Relaxed structures: Ca3IrO6

In Ca3IrO6, every Ir atom was replaced by Co or Rh. Each began in the structure of Ca3IrO6, and the atoms and the lattice relaxed within its symmetry.

Ca3IrO6 (Fm-3m), spin-polarized, unstable to distortion according to a learned potential, relaxed in AM05 (Quantum ESPRESSO) (doubtful):
{"group": "Fm-3m", "cell": {"a": 8.117}, "sites": [["Ca", "4a", 0, 0, 0], ["Ca", "8c", 0.25, 0.25, 0.25], ["Ir", "4b", 0, 0, 0.5], ["O", "24e", 0, 0, 0.266]]}

Ca3IrO6 (Fm-3m), spin-polarized, unstable to distortion according to a learned potential, relaxed in SCAN (VASP):
{"group": "Fm-3m", "cell": {"a": 8.112}, "sites": [["Ca", "4a", 0, 0, 0], ["Ca", "8c", 0.25, 0.25, 0.25], ["Ir", "4b", 0, 0, 0.5], ["O", "24e", 0, 0, 0.2667]]}

Ca3CoO6 (Fm-3m), spin-polarized, unstable to distortion according to a learned potential, relaxed in PBEsol (VASP):
{"group": "Fm-3m", "cell": {"a": 7.875}, "sites": [["Ca", "4a", 0, 0, 0], ["Ca", "8c", 0.25, 0.25, 0.25], ["Co", "4b", 0, 0, 0.5], ["O", "24e", 0, 0, 0.2721]]}

Ca3CoO6 (Fm-3m), spin-polarized, unstable to distortion according to a learned potential, relaxed in SCAN (VASP):
{"group": "Fm-3m", "cell": {"a": 7.899}, "sites": [["Ca", "4a", 0, 0, 0], ["Ca", "8c", 0.25, 0.25, 0.25], ["Co", "4b", 0, 0, 0.5], ["O", "24e", 0, 0, 0.2727]]}

Ca3RhO6 (Fm-3m), unstable to distortion according to a learned potential, relaxed in PBEsol (VASP) (doubtful: two programs disagree under PBEsol):
{"group": "Fm-3m", "cell": {"a": 8.06}, "sites": [["Ca", "4a", 0, 0, 0], ["Ca", "8c", 0.25, 0.25, 0.25], ["O", "24e", 0, 0, 0.2664], ["Rh", "4b", 0, 0, 0.5]]}

Ca3RhO6 (Fm-3m), unstable to distortion according to a learned potential, relaxed in AM05 (Quantum ESPRESSO):
{"group": "Fm-3m", "cell": {"a": 8.087}, "sites": [["Ca", "4a", 0, 0, 0], ["Ca", "8c", 0.25, 0.25, 0.25], ["O", "24e", 0, 0, 0.2661], ["Rh", "4b", 0, 0, 0.5]]}

Ca3RhO6 (Fm-3m), unstable to distortion according to a learned potential, relaxed in SCAN (VASP):
{"group": "Fm-3m", "cell": {"a": 8.088}, "sites": [["Ca", "4a", 0, 0, 0], ["Ca", "8c", 0.25, 0.25, 0.25], ["O", "24e", 0, 0, 0.2669], ["Rh", "4b", 0, 0, 0.5]]}
